Zr6AlCrO2 (Amm2)

This crystal was built from Zr3AlO (Cmcm) by replacing 50% of the Al by Cr in an ordered pattern.

r2SCAN: meta-GGA DFT, gave the structure
HSE06: hybrid DFT, relaxed for itself
PBEsol: plane-wave DFT, relaxed for itself

Computing times, on virtual CPUs of a shared AMD EPYC server
Method | k-points | One run
r2SCAN | 10×10×4 | 3.3 min on 1 CPU
PBEsol | 10×10×4 | 1.8 min on 1 CPU
r2SCAN (second run) | 10×10×4 | 1.8 min on 1 CPU
HSE12s | 10×10×4 | 2.9 min on 8 CPUs
HSE06 | 10×10×4 | 2.2 min on 8 CPUs
PBEsol+DMFT (w2dynamics) | 10×10×4 | not given
One run is the wall time to compute the 10-atom cell from scratch, at fixed geometry with those k-points, plus any analysis of its bands, orbitals and charges, which differs between methods. DMFT's k-points and times are for primitive cells, which can have fewer atoms, and one run covers its bands and all the iterations of its loop.

The properties listed below are for a state with no moment on Cr. HSE06 tends to make a metal's bands too wide and its moments too large, so a GGA is often nearer to measurement. The density of states is a broadened average over interpolated bands, and can be 20% or more from the value at the Fermi level itself.

data_Zr6AlCrO2
_symmetry_space_group_name_H-M 'Amm2'
_symmetry_Int_Tables_number 38
_cell_length_a 8.83
_cell_length_b 3.351
_cell_length_c 11.401
_cell_angle_alpha 90
_cell_angle_beta 90
_cell_angle_gamma 90
loop_
_atom_site_label
_atom_site_fract_x
_atom_site_fract_y
_atom_site_fract_z
O1 0.2509 0 0.001
Cr1 0.5 0 0.738
Al1 0 0 0.2565
Zr1 0.5 0 0.0544
Zr2 0 0 0.955
Zr3 0.3084 0 0.3612
Zr4 0.2107 0 0.6358

Formation energy (eV/atom): r2SCAN gives −1.229, HSE06 gives −1.096, PBEsol gives −1.208
Volume per atom (Å³): r2SCAN gives 16.87, HSE06 gives 16.74, PBEsol gives 16.39
Bulk modulus (GPa): r2SCAN gives 146, HSE06 gives 150, PBEsol gives 150
Density of states within 0.4 eV of E_F (states/eV per atom): r2SCAN gives 0.69, HSE06 gives 0.51, PBEsol gives 0.74
Shear modulus (GPa): r2SCAN gives 86, HSE06 gives 90, PBEsol gives 84
Debye temperature from elasticity (K): r2SCAN gives 471, HSE06 gives 480, PBEsol gives 462

It has no band gap in r2SCAN, and the states at the Fermi level are mainly Zr d and Cr d. It has none in HSE12s or HSE06 either. Dynamical mean-field theory (PBEsol+DMFT in w2dynamics; U = 5.7 eV and J = 0.7 eV on Cr d; a static U of 8 eV on O p) describes the paramagnet at 600 K. Such results depend on U and J, and some true Mott insulators stay metals. The paramagnet is a Fermi liquid. It has a mass enhancement of 1.2 and unscreened d moments of up to 0.7 μB.

At 0 K, PBEsol finds no imaginary vibration at the zone centre. Its r2SCAN energy of mixing from Zr3AlO and Zr3CrO in the Cmcm structure is +7 meV/atom.